Mg2CdHgTe2Se2 (P1)

Mg2CdHgTe2Se2 was built from Mg2CdHgTe4 (I-4; itself made from CdTe by substitution) by replacing 50% of the Te by Se in an ordered pattern.

How was it computed?
r2SCAN: meta-GGA DFT (VASP), gave the structure
HSE06: hybrid DFT (VASP), at the r2SCAN geometry
PBEsol: plane-wave DFT (VASP), relaxed for itself

Computing times, on virtual CPUs of a shared Intel Xeon server
Method | k-points | One run
r2SCAN (VASP) | 5×5×5 | not given
PBEsol (VASP) | 5×5×5 | not given
GLLB-SC (GPAW) | 5×5×5 | 4.8 min on 2 CPUs
HLE17 (VASP) | 5×5×5 | not given
B3PW91 (VASP) | 3×3×3 | not given
HSE06 (VASP) | 3×3×3 | not given
One run is the wall time to compute the 8-atom cell from scratch, at fixed geometry with those k-points, plus any analysis of its bands, orbitals and charges, which differs between methods.

Spin-orbit coupling is left out of the properties listed below, though the crystal holds Hg and Te.

What does the calculation predict?
Property | r2SCAN | HSE06 | PBEsol
Band gap (eV) | 1.48 | 1.86 | 0.97
Formation energy (eV/atom) | −0.836 | n/a | −0.656
Volume per atom (Å³) | 30.92 | n/a | 30.42
Bulk modulus (GPa) | 44 | n/a | 43
Harmonic-mean electron mass (m_e) | 0.151 | n/a | 0.107
Harmonic-mean hole mass (m_e) | 0.34 | n/a | 0.25

In r2SCAN the gap is direct; the valence edge is mainly Te p and Se p.

What is known of its stability?
At 0 K, PBEsol finds no imaginary vibration at the zone centre. Its r2SCAN energy of mixing from Mg2CdHgTe4 and Mg2CdHgSe4 in the I-4 structure is +7 meV/atom.

Where are the atoms?
The crystal is triclinic (P1). Its primitive cell in fractional coordinates:
a, b, c = 7.697, 7.699, 7.687 Å; α, β, γ = 131.93°, 131.88°, 70.3°
Mg 0.4975 0.5301 0.028
Mg 0.2806 0.7436 0.5251
Cd 0.7278 0.2432 0.4702
Te 0.8714 0.3872 0.0049
Te 0.1375 0.1226 0.5127
Se 0.6148 0.6206 0.4862
Se 0.3738 0.862 0.9857
Hg 0.9966 0.9908 0.9872